Relaxed structures: Ta3W2Mo3

In Ta3W2Mo3, every Mo atom was replaced by Si, Nb or Ru. Each began in the structure of Ta3W2Mo3, and the atoms and the lattice relaxed within its symmetry.

Ta3W2Si3 (Imm2), unstable to distortion according to a learned potential, relaxed in PBEsol (VASP):
{"group": "Imm2", "cell": {"a": 3.257, "b": 4.128, "c": 18.579}, "sites": [["Si", "2a", 0, 0, 0.6171], ["Si", "2b", 0, 0.5, 0.2621], ["Si", "2b", 0, 0.5, 0.9811], ["Ta", "2a", 0, 0, 0.3692], ["Ta", "2a", 0, 0, 0.8797], ["Ta", "2b", 0, 0.5, 0.5096], ["W", "2a", 0, 0, 0.1335], ["W", "2b", 0, 0.5, 0.7478]]}

Ta3W2Nb3 (Imm2), relaxed in PBEsol (VASP):
{"group": "Imm2", "cell": {"a": 3.227, "b": 4.611, "c": 18.289}, "sites": [["Nb", "2a", 0, 0, 0.0006], ["Nb", "2a", 0, 0, 0.2489], ["Nb", "2b", 0, 0.5, 0.6253], ["Ta", "2a", 0, 0, 0.5025], ["Ta", "2b", 0, 0.5, 0.3729], ["Ta", "2b", 0, 0.5, 0.8739], ["W", "2a", 0, 0, 0.7479], ["W", "2b", 0, 0.5, 0.1279]]}

Ta3W2Ru3 (Imm2), unstable to distortion according to a learned potential, relaxed in PBEsol (VASP):
{"group": "Imm2", "cell": {"a": 3.141, "b": 4.394, "c": 18.044}, "sites": [["Ru", "2a", 0, 0, 0.253], ["Ru", "2a", 0, 0, 0.9979], ["Ru", "2b", 0, 0.5, 0.6256], ["Ta", "2a", 0, 0, 0.5058], ["Ta", "2b", 0, 0.5, 0.3742], ["Ta", "2b", 0, 0.5, 0.8726], ["W", "2a", 0, 0, 0.7428], ["W", "2b", 0, 0.5, 0.1281]]}

Ta3W2Nb3 (Imm2), held on the lattice of Ta3W2Mo3, relaxed in r2SCAN (VASP):
{"group": "Imm2", "cell": {"a": 3.202, "b": 4.567, "c": 18.094}, "sites": [["Nb", "2a", 0, 0, 0.0006], ["Nb", "2a", 0, 0, 0.2488], ["Nb", "2b", 0, 0.5, 0.6252], ["Ta", "2a", 0, 0, 0.5022], ["Ta", "2b", 0, 0.5, 0.3734], ["Ta", "2b", 0, 0.5, 0.8738], ["W", "2a", 0, 0, 0.7482], ["W", "2b", 0, 0.5, 0.1278]]}

Ta3W2Nb3 (Imm2), held on the lattice of Ta3W2Mo3, relaxed in PBEsol (VASP):
{"group": "Imm2", "cell": {"a": 3.182, "b": 4.529, "c": 17.993}, "sites": [["Nb", "2a", 0, 0, 0.0008], ["Nb", "2a", 0, 0, 0.2488], ["Nb", "2b", 0, 0.5, 0.6253], ["Ta", "2a", 0, 0, 0.502], ["Ta", "2b", 0, 0.5, 0.3736], ["Ta", "2b", 0, 0.5, 0.8737], ["W", "2a", 0, 0, 0.7483], ["W", "2b", 0, 0.5, 0.1275]]}
